Relaxed structures: K2Li2HfS4

Shear strain was applied to K2Li2HfS4 between [010] and [001]. The strain is the decrease of the right angle between them, in hundredths of a radian. Indices refer to the conventional cell of the ordered crystal (C2/m). Only the atoms relaxed in the strained cells.

K2Li2HfS4 (C2/m), +1.12% shear strain between [010] and [001], relaxed in HSE06:
{"group": "P-1", "cell": {"a": 3.865, "b": 7.418, "c": 7.421, "alpha": 109.32, "beta": 90.64, "gamma": 104.88}, "sites": [["Hf", "1a", 0, 0, 0], ["K", "2i", 0.1358, 0.2772, 0.56], ["Li", "2i", 0.3197, 0.6382, 0.0158], ["S", "2i", 0.1913, 0.3778, 0.1667], ["S", "2i", 0.4897, 0.971, 0.2242]]}

K2Li2HfS4 (C2/m), +1.12% shear strain between [010] and [001], relaxed in PBEsol:
{"group": "P-1", "cell": {"a": 3.826, "b": 7.31, "c": 7.351, "alpha": 109.1, "beta": 104.87, "gamma": 90.64}, "sites": [["Hf", "1a", 0, 0, 0], ["K", "2i", 0.1349, 0.5608, 0.2759], ["Li", "2i", 0.3203, 0.0174, 0.6394], ["S", "2i", 0.1917, 0.1696, 0.3783], ["S", "2i", 0.4901, 0.2275, 0.9721]]}

K2Li2HfS4 (C2/m), +1.12% shear strain between [010] and [001], relaxed in r2SCAN:
{"group": "P-1", "cell": {"a": 3.863, "b": 7.393, "c": 7.415, "alpha": 109.28, "beta": 104.88, "gamma": 90.64}, "sites": [["Hf", "1a", 0, 0, 0], ["K", "2i", 0.1349, 0.5599, 0.2756], ["Li", "2i", 0.3197, 0.0161, 0.6381], ["S", "2i", 0.1915, 0.1679, 0.3781], ["S", "2i", 0.4895, 0.2253, 0.9709]]}

K2Li2HfS4 (C2/m), +2.25% shear strain between [010] and [001], relaxed in HSE06:
{"group": "P-1", "cell": {"a": 3.865, "b": 7.411, "c": 7.421, "alpha": 109.17, "beta": 91.29, "gamma": 104.67}, "sites": [["Hf", "1a", 0, 0, 0], ["K", "2i", 0.133, 0.2774, 0.56], ["Li", "2i", 0.3203, 0.6382, 0.0158], ["S", "2i", 0.1937, 0.3778, 0.1668], ["S", "2i", 0.4938, 0.9709, 0.2242]]}

K2Li2HfS4 (C2/m), +2.25% shear strain between [010] and [001], relaxed in PBEsol:
{"group": "P-1", "cell": {"a": 3.826, "b": 7.31, "c": 7.344, "alpha": 108.94, "beta": 104.66, "gamma": 91.29}, "sites": [["Hf", "1a", 0, 0, 0], ["K", "2i", 0.1319, 0.5609, 0.2761], ["Li", "2i", 0.3209, 0.0174, 0.6394], ["S", "2i", 0.1942, 0.1697, 0.3783], ["S", "2i", 0.4942, 0.2274, 0.972]]}

K2Li2HfS4 (C2/m), +2.25% shear strain between [010] and [001], relaxed in r2SCAN:
{"group": "P-1", "cell": {"a": 3.863, "b": 7.393, "c": 7.408, "alpha": 109.12, "beta": 104.67, "gamma": 91.29}, "sites": [["Hf", "1a", 0, 0, 0], ["K", "2i", 0.132, 0.5599, 0.2758], ["Li", "2i", 0.3202, 0.0161, 0.6381], ["S", "2i", 0.1939, 0.168, 0.3781], ["S", "2i", 0.4935, 0.2253, 0.9708]]}

K2Li2HfS4 (C2/m), +3.38% shear strain between [010] and [001], relaxed in HSE06:
{"group": "P-1", "cell": {"a": 3.866, "b": 7.404, "c": 7.422, "alpha": 109.01, "beta": 91.94, "gamma": 104.46}, "sites": [["Hf", "1a", 0, 0, 0], ["K", "2i", 0.1301, 0.2777, 0.5601], ["Li", "2i", 0.3209, 0.6381, 0.0157], ["S", "2i", 0.1961, 0.3777, 0.1669], ["S", "2i", 0.4979, 0.9707, 0.2241]]}

K2Li2HfS4 (C2/m), +3.38% shear strain between [010] and [001], relaxed in PBEsol:
{"group": "P-1", "cell": {"a": 3.827, "b": 7.311, "c": 7.337, "alpha": 108.79, "beta": 104.45, "gamma": 91.94}, "sites": [["Hf", "1a", 0, 0, 0], ["K", "2i", 0.1287, 0.561, 0.2765], ["Li", "2i", 0.3215, 0.0172, 0.6393], ["S", "2i", 0.1968, 0.1698, 0.3783], ["S", "2i", 0.4982, 0.2273, 0.9717]]}

K2Li2HfS4 (C2/m), +3.38% shear strain between [010] and [001], relaxed in r2SCAN:
{"group": "P-1", "cell": {"a": 3.863, "b": 7.394, "c": 7.401, "alpha": 108.96, "beta": 104.46, "gamma": 91.94}, "sites": [["Hf", "1a", 0, 0, 0], ["K", "2i", 0.1291, 0.5601, 0.2762], ["Li", "2i", 0.3208, 0.016, 0.638], ["S", "2i", 0.1964, 0.1681, 0.378], ["S", "2i", 0.4974, 0.2252, 0.9706]]}
